Computed properties of TiNb4N5 (Immm)

TiNb4N5 was built from ZrNb4N5 (Immm; itself made from NbN by substitution) by replacing Zr by Ti.

How was it computed?
The geometry is from PBEsol (VASP, 520 eV cutoff) under symmetry constraints. Values from the machine-learned potential PET-MAD-S 1.6 follow a separate relaxation.

Computing times, on virtual CPUs of a shared server
Method | k-points | One run
PBEsol (VASP) | 10×10×10 | 3.7 min on 8 CPUs
PET-MAD-S 1.6 | n/a | under 1 s on 1 CPU
One run is the wall time to compute the 10-atom cell from scratch, at fixed geometry with those k-points, plus any analysis of its bands, orbitals and charges, which differs between methods.

A machine-learned potential finds that this structure, once disturbed, distorts and gains at least 7 meV per atom. The density of states is a broadened average over interpolated bands, and can be 20% or more from the value at the Fermi level itself.

Where are the atoms?
{"space_group": "Immm (No. 71)", "abc_angstrom": [3.056, 4.321, 15.536], "angles": [90, 90, 90], "sites": [["N", "4i", 0, 0, 0.2057], ["N", "2a", 0, 0, 0], ["N", "4i", 0, 0, 0.4085], ["Ti", "2d", 0, 0.5, 0], ["Nb", "4j", 0, 0.5, 0.1908], ["Nb", "4j", 0.5, 0, 0.1022]]}

What does the calculation predict?
Formation energy (eV/atom): PBEsol gives −1.382, PET-MAD-S 1.6 gives −1.331
Volume per atom (Å³): PBEsol gives 10.26, PET-MAD-S 1.6 gives 10.51
Density of states at E_F (states/eV per atom): PBEsol gives 0.36

It has no band gap in PBEsol, and the states at the Fermi level are mainly Nb d.

What is known of its stability?
At 0 K, PET-MAD-S 1.6 finds it unstable against strain.